GaAl4N2P3 (R3m)

GaAl4N2P3 was derived from GaAl4N2As3 (R3m; itself made from AlAs by substitution) by replacing As by P.

Method
r2SCAN: meta-GGA DFT (VASP), gave the structure
HSE06: hybrid DFT (VASP), at the r2SCAN geometry
PBEsol: plane-wave DFT (VASP), relaxed for itself
PET-OMat-S: machine-learned potential, relaxed for itself

Computing times, on virtual CPUs of a shared Intel Xeon server
Method | k-points | One run
r2SCAN (VASP) | 10×10×10 | 3.4 min on 4 CPUs
PBEsol (VASP) | 10×10×10 | 2.6 min on 2 CPUs
mBEEF (VASP) | 10×10×10 | 6.7 min on 2 CPUs
HSE06 (VASP) | 6×6×6 | 44 min on 16 CPUs
PET-OMat-S | n/a | under 1 s on 1 CPU
One run is the wall time to compute the 10-atom cell from scratch, at fixed geometry with those k-points, plus any analysis of its bands, orbitals and charges, which differs between methods.

The formation energy's elemental references include orthorhombic P.

Structure
data_GaAl4N2P3
_symmetry_space_group_name_H-M 'R3m'
_symmetry_Int_Tables_number 160
_cell_length_a 3.576
_cell_length_b 3.576
_cell_length_c 44.181
_cell_angle_alpha 90
_cell_angle_beta 90
_cell_angle_gamma 120
loop_
_atom_site_label
_atom_site_fract_x
_atom_site_fract_y
_atom_site_fract_z
N1 0 0 0.7572
N2 0 0 0.1447
Al1 0 0 0.0035
Al2 0 0 0.7995
Al3 0 0 0.1874
Al4 0 0 0.5956
Ga1 0 0 0.4109
P1 0 0 0.3581
P2 0 0 0.5427
P3 0 0 0.9505

Ga has 3 N at 2.14 and 1 P at 2.33 Å.

Properties
Band gap (eV): r2SCAN gives 0.00, HSE06 gives 0.45, PBEsol gives 0.00
Formation energy (eV/atom): r2SCAN gives −0.653, PBEsol gives −0.524, PET-OMat-S gives −0.534
Volume per atom (Å³): r2SCAN gives 16.31, PBEsol gives 16.28, PET-OMat-S gives 16.68
Bulk modulus (GPa): PET-OMat-S gives 97

It has no band gap in r2SCAN.

Stability
At 0 K, PET-OMat-S finds no imaginary vibration in a supercell of 40 atoms.